Relaxed structures: Ti2CrN3

Films of Ti2CrN3 with (10-10) faces were cut to different thicknesses. Each has the bulk's composition, and bare surfaces. Indices refer to the conventional cell of the ordered crystal (P-3m1). On the cubic axes of the simpler crystal in which Ti and Cr aren't told apart, (10-10) is of the type {211}. The in-plane lattice was held at the bulk's, and all atoms relaxed.

The (10-10) surface of Ti2CrN3 (P-3m1), 5.1 Å film, spin-polarized, relaxed in PBEsol (Quantum ESPRESSO):
12
Lattice="2.9696 0 0 0 7.0568 0 0 0 17.2862" pbc="T T F"
N 0 6.343 6.579
Ti 0 2.162 6.764
N 1.485 3.386 7.316
Cr 1.485 6.904 7.378
Ti 0 4.689 7.997
N 0 1.181 8.336
N 1.485 5.876 8.951
Ti 1.485 2.368 9.289
Cr 0 0.153 9.908
N 0 3.671 9.97
Ti 1.485 4.895 10.522
N 1.485 0.714 10.707

The (10-10) surface of Ti2CrN3 (P-3m1), 7.7 Å film, spin-polarized, relaxed in PBEsol (Quantum ESPRESSO):
18
Lattice="2.9696 0 0 0 7.0568 0 0 0 19.8578" pbc="T T F"
N 0 6.275 6.592
Ti 0 2.187 6.747
N 1.485 3.407 7.287
Cr 1.485 6.845 7.359
Ti 0 4.68 8.076
N 0 1.129 8.286
N 1.485 5.924 9.03
Ti 1.485 2.309 9.198
Cr 0 0 9.929
N 0 3.528 9.929
Ti 1.485 4.747 10.66
N 1.485 1.133 10.828
N 0 5.928 11.572
Ti 0 2.377 11.782
Cr 1.485 0.212 12.499
N 1.485 3.65 12.571
Ti 0 4.87 13.111
N 0 0.781 13.266

The (10-10) surface of Ti2CrN3 (P-3m1), 10.3 Å film, spin-polarized, relaxed in PBEsol (Quantum ESPRESSO):
24
Lattice="2.9696 0 0 0 7.0568 0 0 0 22.4295" pbc="T T F"
N 0 6.25 6.617
Ti 0 2.206 6.738
N 1.485 3.427 7.286
Cr 1.485 6.84 7.38
Ti 0 4.666 8.103
N 0 1.13 8.269
N 1.485 5.906 9.059
Ti 1.485 2.316 9.155
Cr 0 0.023 9.913
N 0 3.543 9.92
Ti 1.485 4.756 10.74
N 1.485 1.093 10.814
N 0 5.963 11.616
Ti 0 2.301 11.69
N 1.485 3.514 12.51
Cr 1.485 7.034 12.516
Ti 0 4.741 13.275
N 0 1.151 13.371
N 1.485 5.927 14.161
Ti 1.485 2.391 14.326
Cr 0 0.217 15.05
N 0 3.63 15.144
Ti 1.485 4.851 15.691
N 1.485 0.807 15.812
